Relaxed structures: Pt

The outermost plane of Pt on both faces of a (111) film of Pt was replaced by Ru, Rh or Ir. The film has 4 atoms in its cell. They relaxed, at the in-plane lattice that an earlier step gave it.

A (111) film of Pt, about 9 Å thick, relaxed in PBE (GPAW):
4
Lattice="2.8049 0 0 -1.4024 2.4291 0 0 0 19.8722" pbc="T T F"
Pt 1.402 0.81 6.493
Pt 0 1.619 8.8
Pt 0 0 11.073
Pt 1.402 0.81 13.379

A (111) film of Pt, about 9 Å thick, with Ru for the outermost Pt, relaxed in PBE (GPAW):
4
Lattice="2.8049 0 0 -1.4024 2.4291 0 0 0 19.8865" pbc="T T F"
Ru 1.402 0.81 6.637
Pt 0 1.619 8.767
Pt 0 0 11.12
Ru 1.402 0.81 13.25

A (111) film of Pt, about 9 Å thick, with Rh for the outermost Pt, spin-polarized, relaxed in PBE (GPAW):
4
Lattice="2.8049 0 0 -1.4024 2.4291 0 0 0 19.8865" pbc="T T F"
Rh 1.402 0.81 6.592
Pt 0 1.619 8.791
Pt 0 0 11.096
Rh 1.402 0.81 13.294

A (111) film of Pt, about 9 Å thick, with Ir for the outermost Pt, relaxed in PBE (GPAW):
4
Lattice="2.8049 0 0 -1.4024 2.4291 0 0 0 19.8865" pbc="T T F"
Ir 1.402 0.81 6.615
Pt 0 1.619 8.809
Pt 0 0 11.078
Ir 1.402 0.81 13.272
